Relaxed structures: GeSi2N4

One point defect at a time was put into GeSi2N4: Ge vacancy; H interstitial. The perfect cell has 28 atoms. Its lattice was held, and the atoms relaxed.

GeSi2N4 (Imma), relaxed in PBEsol (GPAW):
{"group": "Imma", "cell": {"a": 5.597, "b": 5.617, "c": 7.932}, "sites": [["Ge", "4b", 0, 0, 0.5], ["N", "8h", 0, 0.0164, 0.7496], ["N", "8i", 0.2444, 0.25, 0.5116], ["Si", "4d", 0.25, 0.25, 0.75], ["Si", "4e", 0, 0.25, 0.1225]]}

A neutral Ge vacancy in GeSi2N4 (Imma), 28-atom cell, spin-polarized, relaxed in PBEsol (GPAW):
{"group": "P2/m", "cell": {"a": 5.617, "b": 5.597, "c": 7.932, "beta": 90.0}, "sites": [["Ge", "1c", 0, 0, 0.5], ["Ge", "1e", 0.5, 0.5, 0], ["Ge", "1g", 0.5, 0, 0.5], ["N", "2m", 0.0133, 0, 0.7504], ["N", "2m", 0.4798, 0, 0.7477], ["N", "2n", 0.0156, 0.5, 0.7411], ["N", "2n", 0.4793, 0.5, 0.751], ["N", "4o", 0.2496, 0.2447, 0.5121], ["N", "4o", 0.263, 0.2461, 0.9872], ["Si", "2m", 0.2548, 0, 0.1239], ["Si", "2n", 0.253, 0.5, 0.3765], ["Si", "4o", 0.2364, 0.2551, 0.7563]]}

A neutral H interstitial in GeSi2N4 (Imma), 28-atom cell, relaxed in PBEsol (GPAW):
29
Lattice="-5.5972 0 0 0 -5.6175 0 0 0 7.9321" pbc="T T T"
Ge -2.773 -2.738 0.004
N -4.151 -4.147 0.093
N -1.389 -4.138 0.116
Si -5.549 -1.186 0.904
H -0.391 -3.158 1.041
N -5.5 -2.719 1.889
N -2.836 -5.528 1.988
N -0.009 -5.388 1.994
Si -4.178 -4.138 1.986
N -2.755 -2.881 1.993
Si -1.526 -4.304 2.077
Si -2.787 -1.393 3.025
N -1.372 -4.172 3.881
N -4.219 -4.146 3.857
Ge -5.563 -5.571 3.978
Ge -0.011 -2.77 4.009
N -4.22 -1.368 4.046
N -1.355 -1.355 4.049
Si -2.8 -4.143 4.932
Si -4.175 -1.353 5.94
Si -1.383 -1.341 5.945
N -5.575 -0.04 5.941
N -2.781 -0.022 5.927
N -5.585 -2.667 5.957
N -2.78 -2.652 5.95
Si -5.571 -4.17 6.956
N -4.136 -1.319 7.815
N -1.398 -1.316 7.836
Ge -2.786 -5.544 7.892
